CrTiBr5 (Immm)

CrTiBr5 was derived from CrTiF5 (Immm) by replacing F by Br.

The geometry is from r2SCAN (our DFT code, 500 eV cutoff) under symmetry constraints. Single-point runs followed with TM (VASP). Values from PBEsol (our DFT code) follow a separate relaxation.

Computing times, on virtual CPUs of a shared AMD EPYC server
Method | k-points | One run
r2SCAN (our DFT code) | 8×8×8 | 2.9 min on 1 CPU
r2SCAN (VASP) | 8×8×8 | not given
PBEsol (our DFT code) | 8×8×8 | 1.9 min on 1 CPU
TM (VASP) | 8×8×8 | not given
r2SCAN+rVV10 (our DFT code) | 8×8×8 | 1.7 min on 6 CPUs
HSE06 (our DFT code) | 7×7×7 | 60 s on 12 CPUs
One run is the wall time to compute the 7-atom cell from scratch, at fixed geometry with those k-points, plus any analysis of its bands, orbitals and charges, which differs between methods.

A machine-learned potential finds that this structure, once disturbed, distorts and gains at least 75 meV per atom. r2SCAN often misses the gap of magnetic compounds like this one. The formation energy's elemental references include the Br2 molecule. TM is Tao and Mo's meta-GGA, which comes from an expansion of the density matrix. The density of states is a broadened average over interpolated bands, and can be 20% or more from the value at the Fermi level itself. Bulk CrTiBr5 was computed with parallel spins. At its relaxed geometry under PBEsol, one antiparallel start ends about 40 meV per magnetic atom higher, and no other order was tried.

{"space_group": "Immm (No. 71)", "abc_angstrom": [4.964, 8.39, 10.148], "angles": [90, 90, 90], "sites": [["Br", "2d", 0, 0.5, 0], ["Br", "4h", 0.5, 0.1946, 0], ["Br", "4i", 0, 0, 0.2485], ["Ti", "2c", 0, 0, 0.5], ["Cr", "2a", 0, 0, 0]]}

Formation energy (eV/atom): r2SCAN gives −1.159, PBEsol gives −0.890
Spin moment per atom (μB): r2SCAN gives 0.71, PBEsol gives 0.71, TM gives 0.71
Volume per atom (Å³): r2SCAN gives 30.19, PBEsol gives 28.78
Density of states at E_F (states/eV per atom): r2SCAN gives 0.47, PBEsol gives 0.53, TM gives 0.57
Highest phonon at Γ (cm⁻¹): PBEsol gives 285

It has no band gap in r2SCAN, and the states at the Fermi level are mainly Ti d and Cr d. PBEsol+DMFT in the program w2dynamics has no result, as it moved more charge than its fixed density allows.

At 0 K, PBEsol finds it unstable, with imaginary vibration at the zone centre (down to 72i cm⁻¹).